Relaxed structures: BaAg2SnS3Se

In BaAg2SnS3Se, a fraction x of the Ag atoms was replaced by Cu. Every composition used one cell of 8 atoms with 2 of these sites, and the atoms and the lattice relaxed.

BaAg2SnS3Se (P1), relaxed in SOGGA (VASP):
8
Lattice="6.3196 -0.0238 -0.0504 -1.1833 6.2484 0.0536 -2.3519 -3.2825 4.9582" pbc="T T T"
S 4.591 1.563 0.461
S 1.654 2.464 2.388
Sn -0.743 2.645 2.438
S -0.189 -1.285 2.507
Ba 2.986 -0.51 2.506
Se -1.549 1.476 4.535
Ag -0.348 -1.123 4.942
Ag 2.771 2.927 4.93

BaCuAgSnS3Se (P1), relaxed in PBEsol (our DFT code):
8
Lattice="6.2543 -0.0371 0.1029 -1.1836 6.2466 -0.1713 -2.2015 -3.432 5.0391" pbc="T T T"
Ag 2.042 1.939 0.03
S 4.694 1.388 0.567
S 1.748 2.42 2.41
Sn -0.677 2.543 2.432
S -0.086 -1.359 2.645
Ba 3.043 -0.571 2.683
Cu 2.732 2.871 4.456
Se -1.636 1.553 4.583

BaCuAgSnS3Se (P1), relaxed in r2SCAN (our DFT code):
8
Lattice="6.339 -0.0063 0.0736 -1.1672 6.3631 -0.1812 -2.2736 -3.5211 5.1223" pbc="T T T"
Ag 2.03 2.083 0.023
S 4.8 1.465 0.559
S 1.742 2.442 2.459
Sn -0.678 2.578 2.46
S -0.1 -1.448 2.691
Ba 3.071 -0.596 2.661
Cu 2.771 2.924 4.547
Se -1.658 1.564 4.58

BaCuAgSnS3Se (P1), relaxed in SOGGA (VASP):
8
Lattice="6.2116 -0.0495 0.1123 -1.1885 6.195 -0.1625 -2.1713 -3.3899 5.0081" pbc="T T T"
Ag 2.03 1.855 0.03
S 4.653 1.366 0.576
S 1.742 2.416 2.392
Sn -0.676 2.537 2.421
S -0.09 -1.323 2.618
Ba 3.021 -0.552 2.701
Cu 2.713 2.843 4.432
Se -1.607 1.555 4.585

BaCu2SnS3Se (P1), relaxed in PBEsol (our DFT code):
8
Lattice="6.2219 -0.0704 0.2577 -1.2102 6.2778 -0.3096 -2.05 -3.5212 4.9351" pbc="T T T"
Cu 2.512 1.876 0.136
S 4.654 1.345 0.615
S 1.745 2.396 2.147
Sn -0.687 2.555 2.341
Ba 3.023 -0.618 2.704
S -0.098 -1.39 2.946
Cu 2.732 2.756 4.133
Se -1.655 1.496 4.45

BaCu2SnS3Se (P1), relaxed in r2SCAN (our DFT code):
8
Lattice="6.309 -0.0201 0.2364 -1.1728 6.4156 -0.3335 -2.1283 -3.6412 5.0025" pbc="T T T"
Cu 2.559 2.015 0.139
S 4.737 1.472 0.602
S 1.747 2.414 2.179
Sn -0.678 2.596 2.356
Ba 3.085 -0.648 2.681
S -0.077 -1.482 2.976
Cu 2.723 2.798 4.199
Se -1.681 1.519 4.429
